Relaxed structures: Ga4NP2As

In Ga4NP2As, one N atom in 4 was replaced by C, S or Se. All runs used one cell of 32 atoms, in which the atoms and the lattice relaxed.

Ga4NP2As (Pm), relaxed in r2SCAN:
{"group": "Pm", "cell": {"a": 6.098, "b": 3.713, "c": 6.46, "beta": 90.34}, "sites": [["As", "1a", 0.1313, 0, 0.3363], ["Ga", "1a", 0.013, 0, 0.7049], ["Ga", "1a", 0.5257, 0, 0.3356], ["Ga", "1b", 0.0137, 0.5, 0.123], ["Ga", "1b", 0.4481, 0.5, 0.8329], ["N", "1b", 0.122, 0.5, 0.8335], ["P", "1a", 0.6191, 0, 0.6823], ["P", "1b", 0.6311, 0.5, 0.1514]]}

Ga4NP2As (Pm), relaxed in PBEsol:
{"group": "Pm", "cell": {"a": 6.081, "b": 3.705, "c": 6.449, "beta": 90.44}, "sites": [["As", "1a", 0.1313, 0, 0.3371], ["Ga", "1a", 0.013, 0, 0.706], ["Ga", "1a", 0.5273, 0, 0.3359], ["Ga", "1b", 0.0142, 0.5, 0.1223], ["Ga", "1b", 0.4468, 0.5, 0.8323], ["N", "1b", 0.121, 0.5, 0.8325], ["P", "1a", 0.6192, 0, 0.6833], ["P", "1b", 0.6311, 0.5, 0.1504]]}

Ga4NP2As (Pm), relaxed in r2SCAN+rVV10:
{"group": "Pm", "cell": {"a": 6.081, "b": 3.7, "c": 6.441, "beta": 90.37}, "sites": [["As", "1a", 0.1313, 0, 0.3367], ["Ga", "1a", 0.0131, 0, 0.7052], ["Ga", "1a", 0.5259, 0, 0.3358], ["Ga", "1b", 0.0137, 0.5, 0.1229], ["Ga", "1b", 0.4476, 0.5, 0.8327], ["N", "1b", 0.1217, 0.5, 0.8331], ["P", "1a", 0.6196, 0, 0.6826], ["P", "1b", 0.6311, 0.5, 0.1511]]}

C substituting for N in Ga4NP2As (Pm), 1 in 4, relaxed in r2SCAN:
32
Lattice="-6.1166 0 6.5095 6.1403 0 6.5323 6.1284 7.3202 0.0114" pbc="T T T"
C 0.753 1.83 1.092
Ga 0.078 0.054 1.908
P 3.837 3.658 2.079
Ga -2.908 0.008 4.315
As 0.806 3.688 4.317
Ga 3.21 3.665 4.302
As 6.943 3.65 4.313
As 6.935 7.292 4.328
Ga 9.339 7.315 4.314
P 3.86 1.83 5.536
P -2.214 1.83 5.551
P 3.875 5.486 5.561
Ga 0.112 1.83 5.738
Ga 6.192 1.83 5.768
Ga 0.08 5.503 5.758
Ga 6.208 5.477 5.77
Ga -3.37 1.83 7.595
N 0.774 1.83 7.604
Ga 2.766 1.83 7.612
N 0.763 5.492 7.609
Ga 2.749 5.501 7.618
N 6.891 5.488 7.62
Ga 8.877 5.479 7.629
Ga 6.218 3.606 8.44
Ga 0.11 3.681 8.439
Ga 6.238 7.299 8.451
P -2.279 0.002 8.589
P 3.808 3.675 8.616
P 9.937 7.306 8.627
As 0.826 0.01 10.823
Ga 3.232 3.652 10.847
P 3.887 5.494 12.082

C substituting for N in Ga4NP2As (Pm), 1 in 4, relaxed in PBEsol:
32
Lattice="-6.0989 0 6.4998 6.1314 0 6.531 6.1151 7.2886 0.0156" pbc="T T T"
C 0.748 1.822 1.098
Ga 0.078 0.05 1.898
P 3.833 3.64 2.073
Ga -2.89 0.01 4.307
As 6.931 3.632 4.309
As 0.806 3.675 4.305
Ga 3.213 3.651 4.295
As 6.921 7.258 4.321
Ga 9.328 7.282 4.311
P 3.853 1.822 5.54
P -2.202 1.822 5.555
P 3.869 5.462 5.568
Ga 0.122 1.822 5.738
Ga 6.18 1.822 5.775
Ga 0.084 5.482 5.76
Ga 6.199 5.451 5.776
Ga -3.366 1.822 7.589
N 0.775 1.822 7.604
Ga 2.761 1.822 7.612
N 0.761 5.472 7.61
Ga 2.74 5.479 7.617
N 6.876 5.461 7.625
Ga 8.855 5.453 7.633
Ga 6.209 3.594 8.429
Ga 0.118 3.664 8.424
Ga 6.233 7.269 8.44
P -2.266 0.004 8.573
P 3.808 3.66 8.607
P 9.923 7.273 8.622
As 0.832 0.012 10.809
Ga 3.241 3.635 10.838
P 3.886 5.471 12.083

C substituting for N in Ga4NP2As (Pm), 1 in 4, relaxed in r2SCAN+rVV10:
32
Lattice="-6.1003 0 6.4924 6.1267 0 6.5178 6.1135 7.289 0.0127" pbc="T T T"
C 0.75 1.822 1.092
Ga 0.077 0.05 1.901
P 3.832 3.642 2.075
Ga -2.899 0.009 4.303
Ga 3.205 3.65 4.291
As 6.927 3.634 4.3
As 0.805 3.674 4.303
As 6.919 7.26 4.315
Ga 9.318 7.284 4.304
P -2.206 1.822 5.54
P 3.851 1.822 5.526
P 3.866 5.462 5.551
Ga 0.114 1.822 5.724
Ga 0.08 5.481 5.745
Ga 6.177 1.822 5.757
Ga 6.194 5.453 5.758
Ga -3.363 1.822 7.577
N 0.773 1.822 7.588
Ga 2.76 1.822 7.596
N 0.76 5.47 7.593
Ga 2.741 5.479 7.602
N 6.874 5.463 7.606
Ga 8.854 5.454 7.614
Ga 6.204 3.595 8.419
Ga 0.112 3.664 8.416
Ga 6.226 7.27 8.429
P -2.269 0.003 8.567
P 3.803 3.66 8.596
P 9.916 7.273 8.608
As 0.827 0.011 10.793
Ga 3.228 3.636 10.821
P 3.88 5.471 12.056

S substituting for N in Ga4NP2As (Pm), 1 in 4, relaxed in r2SCAN:
32
Lattice="-6.1471 0 6.5004 6.1605 0 6.5131 6.1538 7.6013 0.0064" pbc="T T T"
S 0.719 1.9 1.149
P 3.863 3.85 2.078
Ga 6.152 7.208 2.05
Ga 3.211 3.825 4.312
As 6.952 3.853 4.319
Ga 9.365 7.577 4.319
As 0.798 3.845 4.366
Ga 3.212 7.59 4.353
As 6.952 7.557 4.373
Ga 6.143 1.9 5.421
P -2.219 1.9 5.453
P 3.821 1.9 5.464
P 3.87 5.694 5.526
Ga 0.127 1.9 5.675
Ga 0.067 5.696 5.735
Ga 6.221 5.706 5.741
Ga -3.071 1.9 7.6
N 0.799 1.9 7.567
Ga 2.812 1.9 7.593
N 0.758 5.604 7.6
Ga 2.756 5.698 7.594
Ga 8.91 5.704 7.6
N 6.912 5.798 7.607
Ga 0.158 0.046 8.391
Ga 0.158 3.755 8.391
P 3.777 3.834 8.597
Ga 6.158 4.194 8.557
P 3.87 7.551 8.585
P 9.931 7.568 8.603
As 6.959 7.549 10.826
Ga 3.219 3.812 10.859
P 3.877 5.708 12.033

S substituting for N in Ga4NP2As (Pm), 1 in 4, relaxed in PBEsol:
32
Lattice="-6.1223 0 6.4825 6.1427 0 6.502 6.1325 7.5875 0.0097" pbc="T T T"
S 0.706 1.897 1.162
Ga 6.13 7.194 2.044
P 3.854 3.847 2.067
Ga 3.213 3.818 4.3
As 6.93 3.851 4.311
Ga 3.212 7.575 4.343
Ga 9.345 7.563 4.31
As 0.798 3.836 4.352
As 6.931 7.545 4.362
P -2.209 1.897 5.441
Ga 6.131 1.897 5.422
P 3.809 1.897 5.457
P 3.86 5.683 5.519
Ga 0.133 1.897 5.667
Ga 0.072 5.682 5.727
Ga 6.204 5.699 5.736
Ga -3.067 1.897 7.584
N 0.795 1.897 7.558
Ga 2.802 1.897 7.579
N 0.756 5.586 7.589
Ga 2.744 5.687 7.58
Ga 8.877 5.695 7.59
N 6.888 5.795 7.598
Ga 0.163 0.05 8.37
Ga 0.163 3.744 8.37
Ga 6.14 4.187 8.536
P 3.767 3.826 8.573
P 3.864 7.535 8.559
P 9.9 7.555 8.583
Ga 3.222 3.806 10.835
As 6.94 7.531 10.803
P 3.871 5.698 12.012

S substituting for N in Ga4NP2As (Pm), 1 in 4, relaxed in r2SCAN+rVV10:
32
Lattice="-6.128 0 6.477 6.1434 0 6.4918 6.1357 7.577 0.0074" pbc="T T T"
S 0.712 1.894 1.154
Ga 6.135 7.184 2.042
P 3.855 3.84 2.07
As 0.797 3.832 4.349
Ga 3.204 3.812 4.297
As 6.932 3.841 4.304
Ga 3.204 7.566 4.337
Ga 9.34 7.553 4.304
As 6.932 7.534 4.356
P -2.213 1.894 5.435
P 3.81 1.894 5.447
Ga 6.127 1.894 5.407
P 3.861 5.676 5.508
Ga 0.127 1.894 5.655
Ga 0.068 5.677 5.716
Ga 6.204 5.689 5.723
N 0.796 1.894 7.545
Ga -3.065 1.894 7.576
Ga 2.804 1.894 7.569
N 0.757 5.581 7.576
Ga 2.747 5.678 7.569
Ga 8.883 5.687 7.577
N 6.892 5.785 7.583
Ga 0.158 0.049 8.361
Ga 0.158 3.74 8.361
Ga 6.142 4.182 8.526
P 3.77 3.821 8.566
P 3.863 7.526 8.554
P 9.906 7.545 8.573
Ga 3.212 3.8 10.822
As 6.94 7.524 10.788
P 3.868 5.69 11.993

Se substituting for N in Ga4NP2As (Pm), 1 in 4, relaxed in r2SCAN:
32
Lattice="-6.1674 0 6.5168 6.1799 0 6.5287 6.1737 7.6182 0.0059" pbc="T T T"
Se 0.706 1.905 1.176
P 3.897 3.87 2.086
Ga 6.146 7.17 2.084
Ga 3.212 3.84 4.316
As 6.974 3.87 4.319
Ga 9.386 7.587 4.322
As 0.797 3.87 4.386
Ga 3.217 7.607 4.37
As 6.971 7.558 4.392
Ga 6.132 1.905 5.363
P -2.208 1.905 5.455
P 3.813 1.905 5.46
P 3.879 5.705 5.542
Ga 0.141 1.905 5.679
Ga 0.06 5.714 5.758
Ga 6.234 5.713 5.764
Ga -3.004 1.905 7.621
N 0.81 1.905 7.578
Ga 2.83 1.905 7.61
N 0.76 5.608 7.619
Ga 2.76 5.715 7.612
Ga 8.934 5.713 7.618
N 6.934 5.82 7.625
Ga 0.172 0.046 8.408
Ga 0.172 3.764 8.408
P 3.777 3.853 8.625
Ga 6.153 4.258 8.607
P 3.904 7.557 8.609
P 9.951 7.575 8.631
As 6.98 7.557 10.842
Ga 3.223 3.82 10.893
P 3.885 5.722 12.064

Se substituting for N in Ga4NP2As (Pm), 1 in 4, relaxed in PBEsol:
32
Lattice="-6.1438 0 6.4998 6.1624 0 6.5175 6.1531 7.6025 0.0088" pbc="T T T"
Se 0.692 1.901 1.189
P 3.891 3.867 2.076
Ga 6.121 7.151 2.081
Ga 3.214 3.832 4.303
As 6.952 3.869 4.31
Ga 9.367 7.571 4.312
As 0.797 3.86 4.372
As 6.95 7.543 4.381
Ga 3.216 7.591 4.361
P -2.197 1.901 5.443
Ga 6.12 1.901 5.36
P 3.8 1.901 5.452
P 3.869 5.692 5.535
Ga 0.147 1.901 5.67
Ga 0.064 5.7 5.75
Ga 6.217 5.704 5.759
Ga -2.999 1.901 7.605
N 0.808 1.901 7.568
Ga 2.821 1.901 7.595
N 0.758 5.59 7.607
Ga 2.748 5.704 7.598
Ga 8.901 5.7 7.607
N 6.911 5.814 7.616
Ga 0.179 0.051 8.386
Ga 0.179 3.751 8.386
P 3.766 3.844 8.603
Ga 6.13 4.253 8.59
P 3.9 7.537 8.585
P 9.919 7.56 8.612
As 6.962 7.534 10.819
Ga 3.225 3.813 10.87
P 3.878 5.712 12.044

Se substituting for N in Ga4NP2As (Pm), 1 in 4, relaxed in r2SCAN+rVV10:
32
Lattice="-6.1487 0 6.4933 6.1626 0 6.5066 6.1556 7.5933 0.0066" pbc="T T T"
Se 0.7 1.898 1.18
P 3.89 3.859 2.078
Ga 6.128 7.143 2.077
Ga 3.205 3.827 4.3
As 6.954 3.859 4.303
Ga 9.361 7.563 4.306
As 0.796 3.856 4.368
As 6.951 7.534 4.375
Ga 3.209 7.582 4.354
Ga 6.116 1.898 5.348
P -2.202 1.898 5.436
P 3.802 1.898 5.443
P 3.869 5.686 5.523
Ga 0.14 1.898 5.658
Ga 0.061 5.695 5.738
Ga 6.216 5.695 5.744
Ga -2.999 1.898 7.596
N 0.806 1.898 7.555
Ga 2.822 1.898 7.585
N 0.759 5.585 7.594
Ga 2.751 5.696 7.587
Ga 8.906 5.694 7.593
N 6.914 5.805 7.601
Ga 0.173 0.049 8.377
Ga 0.173 3.748 8.377
P 3.769 3.839 8.594
Ga 6.135 4.247 8.577
P 3.897 7.531 8.578
P 9.925 7.551 8.6
As 6.961 7.531 10.803
Ga 3.216 3.808 10.854
P 3.876 5.704 12.023
